Relaxed structures from a DFT study of Sc on Zr's site in ZrO2 (P21/c)

They can include metastable forms and reference structures, such as a clean host or a free molecule. Learned potentials proposed many of the starting structures, and made any amorphous part.

A periodic cell (O48ScZr23, charge -1), relaxed in r2SCAN:
72
Lattice="6.0144 -5.2253 -5.2696 6.0144 5.2253 -5.2696 3.4302 0 10.5104" pbc="T T T"
O 8.523 0.871 -7.082
Zr 10.28 -0.212 -6.813
Zr 7.35 -2.85 -6.355
Zr 7.339 2.405 -6.366
O 9.083 -1.735 -6.097
O 10.928 1.262 -5.385
O 6.258 -1.263 -5.151
O 11.411 -1.27 -5.157
O 6.244 3.951 -5.172
O 8.097 -3.473 -4.465
O 8.097 1.744 -4.453
Zr 9.804 -2.402 -4.182
Zr 9.829 2.849 -4.165
Zr 6.914 0.223 -3.746
Zr 12.063 0.217 -3.747
O 8.649 -0.863 -3.458
O 5.341 1.336 -2.761
O 10.489 1.351 -2.757
O 5.321 -3.875 -2.736
O 5.837 -1.345 -2.525
O 10.971 -1.34 -2.524
O 5.802 3.86 -2.514
O 7.682 -4.342 -1.811
O 2.527 0.869 -1.828
O 7.668 0.877 -1.823
O 12.818 0.872 -1.83
Zr 4.255 -0.227 -1.539
Zr 9.399 -0.219 -1.538
Zr 14.57 -0.21 -1.535
Zr 6.485 -2.855 -1.127
Zr 6.473 2.399 -1.119
O 3.07 -1.744 -0.826
O 8.218 -1.738 -0.828
O 8.215 3.483 -0.825
O 4.911 1.267 -0.131
O 10.059 1.27 -0.128
O 5.395 -1.266 0.105
O 10.545 -1.265 0.103
O 7.236 -3.484 0.812
O 7.237 1.742 0.809
O 12.386 1.743 0.8
Zr 8.972 -2.397 1.088
Zr 8.969 2.841 1.09
Sc 0.921 0.217 1.543
Zr 6.053 0.22 1.514
Zr 11.205 0.223 1.516
O 2.655 -0.878 1.818
O 7.79 -0.87 1.798
O 12.93 -0.871 1.786
O 7.785 4.354 1.804
O 9.642 -3.889 2.487
O 4.489 1.348 2.5
O 9.625 1.35 2.5
O 4.986 -1.344 2.739
O 10.111 -1.35 2.734
O 10.122 3.884 2.721
O 6.813 0.876 3.434
Zr 3.367 -0.219 3.707
Zr 8.541 -0.225 3.722
Zr 5.626 2.393 4.146
Zr 5.626 -2.829 4.15
O 7.356 -1.738 4.43
O 7.345 3.498 4.429
O 9.176 -3.931 5.101
O 4.054 1.272 5.132
O 9.199 1.266 5.127
O 4.53 -1.268 5.364
O 6.388 1.741 6.059
Zr 8.129 2.856 6.346
Zr 8.136 -2.422 6.353
Zr 5.207 0.22 6.765
O 6.934 -0.884 7.056

A periodic cell (O48ScZr23, charge +1), relaxed in r2SCAN:
72
Lattice="6.0144 -5.2253 -5.2696 6.0144 5.2253 -5.2696 3.4302 0 10.5104" pbc="T T T"
O 8.501 0.832 -7.075
Zr 10.218 -0.247 -6.771
Zr 7.331 2.388 -6.381
O 9.004 -1.856 -5.945
O 10.908 1.273 -5.387
O 6.293 -1.296 -5.169
O 11.388 -1.263 -5.152
O 6.21 3.901 -5.184
O 8.082 1.744 -4.477
Zr 9.795 2.835 -4.176
Zr 9.899 -2.359 -4.081
Zr 6.919 0.223 -3.758
Zr 12.088 0.236 -3.774
O 8.012 -3.463 -3.575
O 8.688 -0.814 -3.465
O 10.535 1.361 -2.769
O 5.329 -3.917 -2.693
O 5.331 1.334 -2.749
O 5.813 -1.32 -2.55
O 10.989 -1.331 -2.526
O 5.785 3.87 -2.505
O 7.935 -3.989 -2.178
O 7.694 0.946 -1.867
O 12.909 0.96 -1.928
O 2.476 0.877 -1.772
Zr 14.574 -0.228 -1.557
Zr 4.21 -0.201 -1.542
Zr 9.391 -0.186 -1.546
Zr 6.395 -2.776 -1.14
Zr 6.472 2.394 -1.121
O 3.056 -1.751 -0.832
O 8.145 -1.645 -0.825
O 8.155 3.618 -0.806
O 4.89 1.279 -0.109
O 10.091 1.287 -0.148
O 5.386 -1.281 0.084
O 10.52 -1.276 0.081
O 7.335 -3.662 0.549
O 7.276 1.704 0.749
O 12.464 1.662 0.761
Zr 8.949 -2.404 1.002
Zr 8.97 2.848 1.073
Sc 0.784 0.041 1.518
Zr 6.083 0.218 1.487
Zr 11.211 0.218 1.492
O 7.734 -0.968 1.822
O 2.62 -0.894 1.835
O 12.878 -0.958 1.874
O 7.752 4.29 1.851
O 9.621 -3.884 2.431
O 4.553 1.345 2.499
O 9.636 1.341 2.472
O 4.982 -1.334 2.737
O 10.084 -1.342 2.675
O 10.111 3.885 2.712
O 6.855 0.904 3.395
Zr 3.46 -0.256 3.68
Zr 8.527 -0.222 3.712
Zr 10.692 -2.774 4.007
Zr 5.662 -2.842 4.144
Zr 5.645 2.39 4.148
O 7.373 -1.728 4.471
O 7.304 3.557 4.479
O 9.352 -3.948 5.119
O 9.187 1.243 5.124
O 4.07 1.253 5.091
O 4.545 -1.286 5.351
O 6.383 1.705 6.05
Zr 8.154 -2.421 6.36
Zr 8.093 2.814 6.353
Zr 5.195 0.196 6.759
O 6.913 -0.906 7.07

A periodic cell (O48ScZr23, charge +3), relaxed in r2SCAN:
72
Lattice="6.0144 -5.2253 -5.2696 6.0144 5.2253 -5.2696 3.4302 0 10.5104" pbc="T T T"
O 8.489 0.854 -7.024
Zr 10.207 -0.25 -6.779
Zr 7.301 2.423 -6.352
O 9.005 -1.817 -5.962
O 10.899 1.278 -5.363
O 6.267 -1.29 -5.17
O 11.41 -1.257 -5.163
O 6.202 3.941 -5.154
O 8.086 1.836 -4.367
Zr 9.914 2.734 -4.249
Zr 9.973 -2.381 -4.133
Sc 6.642 -5.068 -3.688
Zr 6.929 0.195 -3.745
Zr 12.107 0.216 -3.731
O 8.627 -0.988 -3.45
O 10.517 1.32 -2.761
O 5.23 -3.887 -2.701
O 5.357 1.314 -2.747
O 5.832 -1.346 -2.551
O 11.013 -1.329 -2.534
O 5.771 3.858 -2.508
O 7.662 -4.342 -1.892
O 2.53 0.913 -1.795
O 7.692 0.85 -1.83
O 12.861 0.925 -1.831
Zr 4.277 -0.196 -1.53
Zr 9.419 -0.223 -1.541
Zr 14.571 -0.208 -1.526
Zr 6.475 -2.836 -1.147
Zr 6.514 2.386 -1.138
O 8.228 3.524 -0.934
O 8.212 -1.75 -0.845
O 3.057 -1.736 -0.817
O 4.951 1.281 -0.113
O 10.058 1.283 -0.138
O 5.417 -1.275 0.075
O 10.531 -1.26 0.096
O 7.243 -3.507 0.767
O 7.256 1.748 0.793
O 12.393 1.721 0.784
O 2.446 1.093 0.923
Zr 8.948 -2.39 1.071
Zr 8.983 2.828 1.08
O 2.771 -0.233 1.344
Zr 6.053 0.216 1.505
Zr 11.192 0.229 1.507
O 7.743 -0.899 1.812
O 7.798 4.338 1.821
O 12.881 -0.925 1.853
O 9.62 -3.882 2.492
O 9.623 1.355 2.496
O 4.522 1.376 2.555
O 4.779 -1.342 2.681
O 10.084 -1.343 2.705
O 10.118 3.891 2.741
O 6.819 0.892 3.429
Zr 8.53 -0.198 3.726
Zr 3.405 -0.111 3.775
Zr 10.69 -2.787 4.046
Zr 5.589 -2.814 4.142
Zr 5.638 2.416 4.173
O 7.315 -1.699 4.448
O 7.327 3.523 4.463
O 9.211 1.254 5.148
O 9.287 -3.907 5.163
O 4.044 1.28 5.159
O 4.528 -1.253 5.362
O 6.386 1.701 6.074
Zr 8.105 -2.4 6.355
Zr 8.108 2.805 6.365
Zr 5.18 0.196 6.797
O 6.901 -0.902 7.102

A periodic cell (O48ScZr23, charge +2, atomic moments summing to 0.9 μB), relaxed in r2SCAN:
72
Lattice="6.0144 -5.2253 -5.2696 6.0144 5.2253 -5.2696 3.4302 0 10.5104" pbc="T T T"
O 8.461 0.825 -6.988
Zr 10.185 -0.254 -6.773
Zr 7.313 2.426 -6.342
O 9.023 -1.838 -5.962
O 10.903 1.269 -5.361
O 6.274 -1.285 -5.163
O 11.426 -1.25 -5.162
O 6.197 3.947 -5.145
O 8.064 1.885 -4.324
Zr 9.92 2.719 -4.252
Zr 9.999 -2.351 -4.148
Sc 6.597 -5.069 -3.671
Zr 6.937 0.197 -3.741
Zr 12.132 0.224 -3.724
O 8.641 -0.98 -3.458
O 5.359 1.311 -2.753
O 10.522 1.32 -2.762
O 5.207 -3.878 -2.7
O 5.842 -1.354 -2.55
O 11.026 -1.326 -2.534
O 5.763 3.851 -2.505
O 7.648 -4.368 -1.914
O 7.672 0.813 -1.814
O 2.513 0.889 -1.767
O 12.856 0.91 -1.826
Zr 4.272 -0.203 -1.535
Zr 9.412 -0.232 -1.538
Zr 14.57 -0.21 -1.528
Zr 6.496 -2.84 -1.15
Zr 6.532 2.376 -1.144
O 8.25 3.502 -0.953
O 8.243 -1.78 -0.854
O 3.077 -1.757 -0.81
O 4.957 1.282 -0.121
O 10.057 1.28 -0.142
O 5.426 -1.274 0.079
O 10.538 -1.254 0.103
O 7.237 -3.492 0.766
O 12.375 1.737 0.796
O 7.243 1.77 0.798
O 2.441 1.062 0.859
Zr 8.943 -2.384 1.07
Zr 8.981 2.827 1.078
O 2.743 -0.209 1.293
Zr 6.063 0.223 1.506
Zr 11.196 0.235 1.516
O 7.753 -0.88 1.801
O 7.827 4.363 1.801
O 12.887 -0.912 1.858
O 9.624 -3.873 2.494
O 4.501 1.387 2.544
O 9.62 1.36 2.497
O 4.752 -1.328 2.673
O 10.079 -1.341 2.71
O 10.126 3.887 2.748
O 6.789 0.864 3.44
Zr 8.512 -0.197 3.728
Zr 3.393 -0.11 3.791
Zr 10.699 -2.78 4.043
Zr 5.599 -2.817 4.144
Zr 5.648 2.413 4.176
O 7.329 -1.721 4.438
O 7.343 3.504 4.45
O 9.211 1.256 5.145
O 9.292 -3.902 5.165
O 4.039 1.272 5.162
O 4.534 -1.247 5.369
O 6.361 1.73 6.083
Zr 8.089 -2.387 6.351
Zr 8.091 2.8 6.363
Zr 5.196 0.201 6.806
O 6.926 -0.867 7.089

A periodic cell (O96ScZr47, charge -1), relaxed in r2SCAN:
144
Lattice="-4.2916 10.4506 -5.2504 -4.2916 -10.4506 -5.2504 -6.8758 0 10.5295" pbc="T T T"
Sc -7.663 0.209 -8.959
O -8.792 -1.368 -7.752
O -6.927 -4.357 -7.06
O -6.917 0.878 -7.04
Zr -10.326 -0.214 -6.784
Zr -8.113 -2.831 -6.357
Zr -8.107 2.373 -6.367
O -6.379 -1.751 -6.062
O -6.373 3.488 -6.067
O -4.561 -9.159 -5.389
O -4.532 -3.956 -5.368
O -4.525 1.27 -5.367
O -4.532 6.486 -5.367
O -9.685 1.265 -5.349
O -9.197 -1.269 -5.124
O -7.358 -3.484 -4.425
O -7.361 1.743 -4.421
O -7.355 6.966 -4.429
Zr -5.624 2.826 -4.152
Zr -5.601 -7.649 -4.143
Zr -10.774 -2.394 -4.142
Zr -5.625 -2.394 -4.148
Zr -5.604 8.075 -4.149
Zr -8.53 -5.011 -3.718
Zr -3.388 -5.004 -3.73
Zr -8.543 0.221 -3.717
Zr -3.384 0.216 -3.728
Zr -8.535 5.447 -3.725
Zr -3.386 5.441 -3.731
O -6.802 -6.103 -3.438
O -11.955 -0.872 -3.432
O -6.809 -0.871 -3.436
O -6.806 4.352 -3.439
O -4.986 -9.1 -2.717
O -10.113 -3.884 -2.73
O -4.962 -3.881 -2.738
O -10.116 1.347 -2.725
O -4.965 1.339 -2.739
O -4.96 6.555 -2.743
O -4.469 -6.565 -2.511
O -9.632 -1.348 -2.497
O -4.482 -1.345 -2.508
O -9.63 3.88 -2.499
O -4.479 3.875 -2.509
O -7.786 -4.359 -1.796
O -2.634 -4.353 -1.807
O -12.933 0.867 -1.797
O -7.79 0.869 -1.792
O -2.641 0.867 -1.805
O -7.787 6.09 -1.798
Zr -6.049 -5.45 -1.523
Zr -11.208 -0.223 -1.506
Zr -6.056 -0.22 -1.517
Zr -6.05 5.004 -1.521
Zr -8.974 -2.837 -1.088
Zr -3.813 -2.831 -1.094
Zr -8.974 2.395 -1.085
Zr -3.812 2.391 -1.098
Zr -8.964 7.618 -1.088
O -7.237 -6.968 -0.809
O -12.384 -1.75 -0.803
O -7.239 -1.746 -0.81
O -2.097 -1.733 -0.818
O -7.238 3.483 -0.809
O -2.089 3.486 -0.819
O -7.235 8.706 -0.809
O -10.54 -3.966 -0.101
O -5.393 -3.958 -0.109
O -10.541 1.263 -0.099
O -5.396 1.267 -0.11
O -10.545 6.494 -0.098
O -5.392 6.49 -0.111
O -10.061 -6.496 0.133
O -4.911 -6.491 0.12
O -10.059 -1.269 0.133
O -4.915 -1.268 0.121
O -10.062 3.957 0.131
O -4.911 3.957 0.122
O -8.215 -8.706 0.83
O -13.372 -3.491 0.84
O -8.218 -3.485 0.833
O -8.216 1.741 0.833
O -3.075 1.746 0.826
O -13.374 1.755 0.832
O -8.216 6.963 0.832
Zr -6.479 -7.616 1.111
Zr -11.646 -2.381 1.132
Zr -6.485 -2.396 1.111
Zr -11.666 2.818 1.117
Zr -6.485 2.832 1.111
Zr -9.406 -5.008 1.546
Zr -9.402 0.217 1.543
Zr -4.247 0.22 1.532
Zr -9.409 5.443 1.545
O -7.665 -6.092 1.819
O -12.799 -0.882 1.84
O -7.663 -0.87 1.819
O -2.526 -0.873 1.808
O -12.817 4.369 1.829
O -7.67 4.354 1.82
O -10.977 -3.881 2.537
O -5.82 -3.88 2.521
O -10.964 1.345 2.532
O -5.827 1.346 2.521
O -10.978 6.576 2.533
O -10.496 -6.571 2.763
O -10.47 -1.346 2.764
O -5.341 -1.349 2.751
O -10.496 3.882 2.767
O -5.341 3.879 2.751
O -10.486 9.109 2.753
O -8.647 -4.352 3.463
O -8.642 0.872 3.463
O -3.504 0.865 3.454
O -8.652 6.094 3.464
Zr -6.914 -5.446 3.744
Zr -12.09 -0.22 3.733
Zr -6.912 -0.22 3.74
Zr -6.919 5.007 3.743
Zr -12.07 -5.451 3.756
Zr -12.068 5.005 3.754
Zr -9.835 -8.075 4.194
Zr -9.834 -2.829 4.172
Zr -9.833 2.392 4.171
Zr -4.676 2.39 4.159
Zr -9.84 7.632 4.179
O -8.096 -6.963 4.444
O -8.095 -1.742 4.451
O -8.096 3.481 4.452
O -6.251 1.266 5.149
O -10.924 -6.485 5.393
O -10.926 -1.273 5.394
O -5.768 -1.268 5.379
O -10.922 3.953 5.392
O -10.938 9.174 5.373
O -9.08 -3.478 6.094
O -9.076 1.74 6.094
Zr -7.345 -2.389 6.374
Zr -7.342 2.829 6.376
Zr -5.105 0.22 6.79
O -8.526 -0.87 7.08
O -8.528 4.349 7.082
O -6.678 1.338 7.775
Zr -7.764 -0.214 9.021

A periodic cell (O96ScZr47, charge +1), relaxed in r2SCAN:
144
Lattice="-4.2916 10.4506 -5.2504 -4.2916 -10.4506 -5.2504 -6.8758 0 10.5295" pbc="T T T"
Sc -7.777 0.041 -8.985
O -9.231 1.328 -7.925
O -8.785 -1.357 -7.745
O -6.651 1.229 -7.413
O -6.916 -4.326 -7.066
Zr -10.357 -0.217 -6.759
Zr -8.174 2.455 -6.351
Zr -8.12 -2.829 -6.344
O -6.433 -1.61 -6.043
O -6.427 3.557 -6.036
O -4.378 -9.175 -5.358
O -4.531 -3.957 -5.37
O -4.507 1.245 -5.392
O -4.535 6.476 -5.359
O -9.692 1.282 -5.333
O -9.21 -1.264 -5.121
O -7.251 1.564 -4.649
O -7.333 -3.495 -4.457
O -7.357 6.929 -4.438
Zr -5.622 2.813 -4.181
Zr -5.579 -7.649 -4.131
Zr -10.777 -2.385 -4.128
Zr -5.625 -2.38 -4.147
Zr -5.645 8.036 -4.146
Zr -8.526 -5.008 -3.729
Zr -3.375 -4.996 -3.726
Zr -8.532 0.215 -3.725
Zr -3.376 0.208 -3.728
Zr -8.545 5.431 -3.701
Zr -3.393 5.433 -3.733
O -6.8 -6.121 -3.44
O -11.961 -0.856 -3.408
O -6.836 -0.921 -3.389
O -6.852 4.261 -3.404
O -4.945 1.338 -2.755
O -10.104 -3.88 -2.734
O -4.966 -3.87 -2.738
O -10.104 1.34 -2.714
O -4.966 6.554 -2.737
O -4.483 -6.541 -2.516
O -9.633 -1.333 -2.492
O -4.48 -1.337 -2.514
O -9.65 3.873 -2.479
O -4.474 3.875 -2.514
O -7.735 0.941 -1.866
O -7.78 -4.336 -1.814
O -2.631 -4.333 -1.82
O -2.607 0.878 -1.815
O -7.773 6.095 -1.81
O -12.975 0.876 -1.711
Zr -6.072 -5.431 -1.525
Zr -11.217 -0.21 -1.489
Zr -6.045 -0.221 -1.517
Zr -6.046 4.988 -1.517
Zr -8.971 -2.818 -1.089
Zr -3.827 -2.833 -1.099
Zr -8.959 2.391 -1.084
Zr -3.795 2.391 -1.105
Zr -8.97 7.6 -1.088
O -7.247 -6.949 -0.782
O -12.393 -1.746 -0.796
O -7.251 -1.715 -0.781
O -2.113 -1.729 -0.809
O -7.246 3.502 -0.779
O -2.049 3.471 -0.81
O -7.248 8.708 -0.792
O -12.448 3.377 -0.649
O -10.535 -3.952 -0.105
O -5.399 -3.969 -0.101
O -10.557 1.281 -0.073
O -5.364 1.273 -0.112
O -10.546 6.476 -0.09
O -5.387 6.493 -0.108
O -10.057 -6.486 0.127
O -4.904 -6.512 0.122
O -10.064 -1.263 0.135
O -4.907 -1.275 0.125
O -4.893 3.952 0.117
O -10.062 3.952 0.153
O -13.374 -3.497 0.833
O -8.204 -3.499 0.835
O -8.191 1.717 0.811
O -3.012 1.709 0.81
O -8.212 6.971 0.836
O -8.225 -8.713 0.851
Zr -6.503 -7.629 1.128
Zr -11.653 -2.393 1.116
Zr -6.47 -2.406 1.122
Zr -6.468 2.834 1.112
Zr -11.555 2.858 1.219
Zr -9.397 -4.994 1.53
Zr -9.356 0.206 1.533
Zr -4.238 0.217 1.53
Zr -9.38 5.46 1.551
O -13.447 1.763 1.73
O -7.647 -0.889 1.834
O -2.521 -0.889 1.832
O -7.662 4.347 1.827
O -12.775 4.404 1.834
O -7.709 -6.148 1.892
O -12.815 -0.896 1.857
O -10.964 -3.881 2.529
O -5.842 -3.916 2.541
O -10.892 1.338 2.538
O -5.812 1.339 2.517
O -10.962 6.578 2.541
O -10.514 -6.563 2.731
O -5.328 3.881 2.747
O -10.466 -1.35 2.768
O -5.324 -1.364 2.754
O -10.476 3.88 2.774
O -10.487 9.113 2.763
O -8.663 -4.407 3.494
O -8.612 0.86 3.467
O -3.492 0.88 3.455
O -8.637 6.096 3.462
Zr -11.982 -0.264 3.714
Zr -6.891 -0.229 3.748
Zr -6.9 5.017 3.735
Zr -6.942 -5.487 3.786
Zr -12.088 -5.426 3.754
Zr -12.078 5.022 3.764
Zr -9.909 -8.001 4.071
Zr -9.808 -2.848 4.181
Zr -9.802 2.376 4.179
Zr -4.679 2.395 4.16
Zr -9.836 7.616 4.175
O -8.087 3.487 4.447
O -8.079 -1.76 4.45
O -6.242 1.268 5.15
O -10.888 -6.504 5.389
O -10.912 -1.29 5.381
O -5.761 -1.274 5.389
O -10.935 3.932 5.39
O -10.969 9.127 5.365
O -9.076 -3.476 6.094
O -9.073 1.733 6.087
Zr -7.358 2.838 6.345
Zr -7.336 -2.396 6.378
Zr -5.112 0.206 6.8
O -8.52 -0.879 7.094
O -8.537 4.355 7.084
O -6.695 1.352 7.755
Zr -7.764 -0.231 9.014

A periodic cell (O96ScZr47, charge +2, atomic moments summing to 0.9 μB), relaxed in r2SCAN:
144
Lattice="-4.2916 10.4506 -5.2504 -4.2916 -10.4506 -5.2504 -6.8758 0 10.5295" pbc="T T T"
Sc -7.983 0.162 -8.923
O -8.815 -1.358 -7.755
O -6.936 0.864 -7.144
O -6.946 -4.38 -7.043
Zr -10.39 -0.225 -6.75
Zr -8.118 -2.826 -6.359
Zr -8.117 2.375 -6.356
O -6.368 -1.717 -6.177
O -6.383 3.473 -6.048
O -4.54 -3.963 -5.387
O -4.516 6.475 -5.354
O -4.44 -9.135 -5.348
O -9.688 1.255 -5.348
O -4.532 1.268 -5.338
O -9.207 -1.276 -5.138
O -7.342 1.712 -4.453
O -7.353 -3.464 -4.449
O -7.374 6.937 -4.442
Zr -5.618 -2.404 -4.164
Zr -5.639 -7.616 -4.15
Zr -10.773 -2.396 -4.141
Zr -5.636 2.842 -4.131
Zr -5.663 8.035 -4.15
Zr -8.536 -5.004 -3.734
Zr -3.384 -5.032 -3.732
Zr -8.531 0.203 -3.732
Zr -3.376 0.21 -3.701
Zr -8.56 5.425 -3.713
Zr -3.395 5.45 -3.722
O -6.802 -6.087 -3.455
O -6.789 -0.875 -3.467
O -11.963 -0.869 -3.415
O -6.826 4.34 -3.422
O -4.954 -3.889 -2.757
O -5.058 -9.086 -2.707
O -10.111 -3.884 -2.726
O -10.109 1.328 -2.728
O -4.952 1.347 -2.727
O -4.971 6.566 -2.733
O -4.479 -6.578 -2.516
O -4.476 -1.353 -2.518
O -9.628 -1.348 -2.514
O -9.65 3.861 -2.485
O -4.474 3.895 -2.516
O -7.78 -4.36 -1.816
O -2.621 -4.373 -1.831
O -12.947 0.889 -1.771
O -7.774 0.861 -1.811
O -2.625 0.867 -1.794
O -7.8 6.092 -1.796
Zr -6.055 -5.459 -1.522
Zr -11.189 -0.2 -1.523
Zr -6.038 -0.223 -1.526
Zr -6.057 5.013 -1.514
Zr -3.825 -2.85 -1.111
Zr -8.932 -2.823 -1.121
Zr -8.934 2.378 -1.104
Zr -3.824 2.397 -1.099
Zr -8.989 7.604 -1.092
O -7.25 -6.965 -0.798
O -2.107 -1.758 -0.831
O -12.394 -1.731 -0.788
O -7.224 -1.75 -0.821
O -7.23 3.479 -0.801
O -2.067 3.468 -0.842
O -7.264 8.702 -0.798
O -12.44 3.399 -0.679
O -5.406 -3.973 -0.112
O -10.556 -3.936 -0.099
O -10.508 1.276 -0.096
O -5.396 1.264 -0.108
O -10.556 6.478 -0.091
O -5.398 6.496 -0.104
O -10.066 -6.474 0.112
O -4.913 -6.513 0.122
O -10.036 -1.273 0.103
O -4.912 -1.28 0.115
O -10.049 3.967 0.144
O -4.903 3.957 0.113
O -8.228 -8.72 0.836
O -8.218 -3.506 0.817
O -8.22 1.741 0.848
O -3.069 1.74 0.817
O -8.227 6.984 0.844
O -13.018 1.094 0.881
O -13.413 -3.32 0.951
Zr -11.548 -2.509 1.025
Zr -6.481 -7.645 1.108
Zr -6.478 -2.412 1.109
Zr -6.477 2.829 1.113
Zr -11.488 2.868 1.152
O -12.711 -0.177 1.287
Zr -9.365 -5.028 1.538
Zr -9.391 0.211 1.537
Zr -4.26 0.213 1.524
Zr -9.385 5.484 1.564
O -7.702 -0.907 1.824
O -2.529 -0.872 1.808
O -7.667 4.369 1.825
O -7.694 -6.157 1.879
O -12.862 4.203 1.865
O -10.943 -3.91 2.513
O -5.857 -3.915 2.531
O -5.845 1.333 2.518
O -10.991 6.568 2.54
O -10.957 1.379 2.571
O -10.512 -6.59 2.728
O -5.359 -1.366 2.742
O -10.73 -1.341 2.692
O -5.336 3.874 2.735
O -10.463 3.905 2.764
O -10.495 9.107 2.767
O -8.664 -4.39 3.481
O -8.678 0.829 3.475
O -3.531 0.855 3.458
O -8.649 6.119 3.508
Zr -12.094 -5.436 3.742
Zr -6.923 -0.23 3.74
Zr -6.909 5.002 3.715
Zr -6.937 -5.473 3.764
Zr -12.07 -0.119 3.831
Zr -12.077 4.984 3.763
Zr -9.901 -8.02 4.066
Zr -9.857 -2.836 4.161
Zr -9.812 2.402 4.188
Zr -4.687 2.39 4.156
Zr -9.874 7.648 4.189
O -8.138 -1.752 4.442
O -8.082 3.464 4.423
O -6.263 1.267 5.146
O -10.898 -6.512 5.375
O -10.923 -1.262 5.383
O -5.8 -1.277 5.378
O -10.926 3.948 5.392
O -10.993 9.173 5.382
O -9.086 -3.517 6.069
O -9.085 1.75 6.098
Zr -7.355 2.831 6.341
Zr -7.365 -2.408 6.369
Zr -5.118 0.201 6.781
O -8.511 4.405 7.035
O -8.53 -0.882 7.095
O -6.698 1.338 7.762
Zr -7.782 -0.229 9.018

A periodic cell (O48ScZr23, charge +2, net moment 1 μB), relaxed in HSE06:
72
Lattice="6.0144 -5.2253 -5.2696 6.0144 5.2253 -5.2696 3.4302 0 10.5104" pbc="T T T"
O 8.49 0.852 -7.031
Zr 10.187 -0.271 -6.782
Zr 7.327 2.414 -6.341
O 9.015 -1.799 -5.949
O 10.936 1.254 -5.38
O 6.255 -1.297 -5.155
O 11.429 -1.254 -5.153
O 6.191 3.938 -5.135
O 8.09 1.841 -4.356
Zr 9.942 2.677 -4.277
Zr 10.001 -2.329 -4.136
Sc 6.593 -5.069 -3.679
Zr 6.932 0.192 -3.732
Zr 12.146 0.217 -3.724
O 8.632 -0.991 -3.432
O 5.37 1.304 -2.754
O 10.553 1.313 -2.772
O 5.233 -3.876 -2.716
O 5.827 -1.353 -2.532
O 11.016 -1.32 -2.515
O 5.759 3.848 -2.502
O 7.664 -4.404 -1.929
O 12.884 0.941 -1.86
O 7.696 0.843 -1.844
O 2.525 0.915 -1.788
Zr 4.257 -0.221 -1.524
Zr 9.408 -0.236 -1.536
Zr 14.571 -0.222 -1.525
Zr 6.517 -2.862 -1.164
Zr 6.527 2.365 -1.135
O 8.231 3.512 -0.901
O 8.226 -1.758 -0.83
O 3.061 -1.74 -0.762
O 4.947 1.283 -0.117
O 10.073 1.276 -0.149
O 5.422 -1.293 0.086
O 10.521 -1.262 0.118
O 7.273 -3.54 0.724
O 7.261 1.722 0.77
O 12.399 1.698 0.759
O 2.392 1.273 0.912
Zr 8.94 -2.38 1.076
O 2.715 0.024 1.118
Zr 8.977 2.817 1.082
Zr 6.046 0.226 1.509
Zr 11.202 0.229 1.516
O 7.709 -0.928 1.841
O 7.805 4.317 1.838
O 12.873 -0.945 1.878
O 9.638 -3.877 2.483
O 9.634 1.347 2.487
O 4.503 1.383 2.546
O 4.662 -1.324 2.656
O 10.061 -1.342 2.722
O 10.115 3.882 2.76
O 6.809 0.893 3.404
Zr 8.505 -0.207 3.726
Zr 3.393 -0.119 3.842
Zr 10.706 -2.786 4.039
Zr 5.604 -2.833 4.153
Zr 5.653 2.407 4.177
O 7.295 -1.688 4.473
O 7.323 3.531 4.483
O 9.297 -3.913 5.145
O 9.229 1.249 5.138
O 4.065 1.278 5.168
O 4.52 -1.256 5.39
O 6.394 1.692 6.048
Zr 8.087 -2.385 6.353
Zr 8.095 2.796 6.361
Zr 5.21 0.207 6.823
O 6.905 -0.909 7.127

A periodic cell (O48ScZr23, charge +1), relaxed in HSE06:
72
Lattice="6.0144 -5.2253 -5.2696 6.0144 5.2253 -5.2696 3.4302 0 10.5104" pbc="T T T"
O 8.515 0.848 -7.091
Zr 10.217 -0.244 -6.777
Zr 7.336 2.388 -6.377
O 8.993 -1.85 -5.929
O 10.917 1.276 -5.393
O 6.278 -1.297 -5.163
O 6.195 3.898 -5.174
O 11.374 -1.259 -5.143
O 8.093 1.726 -4.494
Zr 9.791 2.834 -4.18
Zr 9.899 -2.35 -4.082
Zr 6.924 0.224 -3.757
Zr 12.096 0.242 -3.773
O 8.017 -3.491 -3.569
O 8.679 -0.827 -3.443
O 5.343 1.333 -2.76
O 10.544 1.357 -2.774
O 5.335 -3.915 -2.695
O 5.797 -1.323 -2.542
O 10.974 -1.334 -2.524
O 5.778 3.873 -2.498
O 7.928 -3.993 -2.205
O 7.7 0.956 -1.88
O 12.915 0.968 -1.939
O 2.485 0.893 -1.785
Zr 14.567 -0.233 -1.558
Zr 4.203 -0.2 -1.545
Zr 9.386 -0.188 -1.548
Zr 6.394 -2.772 -1.137
Zr 6.48 2.392 -1.123
O 3.043 -1.732 -0.811
O 8.14 -1.641 -0.813
O 8.153 3.631 -0.795
O 10.103 1.286 -0.155
O 4.904 1.28 -0.12
O 5.378 -1.283 0.086
O 10.507 -1.277 0.091
O 7.331 -3.653 0.549
O 12.475 1.647 0.743
O 7.285 1.698 0.733
Zr 8.942 -2.4 0.999
Zr 8.967 2.852 1.071
Sc 0.79 0.04 1.526
Zr 6.091 0.223 1.486
Zr 11.216 0.22 1.496
O 7.731 -0.97 1.831
O 12.868 -0.97 1.892
O 2.618 -0.92 1.852
O 7.746 4.281 1.865
O 9.637 -3.878 2.423
O 4.57 1.345 2.486
O 9.65 1.344 2.463
O 4.977 -1.333 2.746
O 10.075 -1.343 2.693
O 10.099 3.889 2.72
O 6.867 0.917 3.378
Zr 3.468 -0.266 3.673
Zr 8.52 -0.22 3.711
Zr 10.694 -2.773 4.005
Zr 5.669 -2.849 4.146
Zr 5.647 2.387 4.148
O 7.362 -1.713 4.486
O 7.291 3.565 4.493
O 9.366 -3.947 5.11
O 9.2 1.244 5.114
O 4.077 1.253 5.077
O 4.536 -1.287 5.357
O 6.391 1.689 6.031
Zr 8.084 2.816 6.35
Zr 8.15 -2.418 6.357
Zr 5.198 0.198 6.762
O 6.899 -0.919 7.089
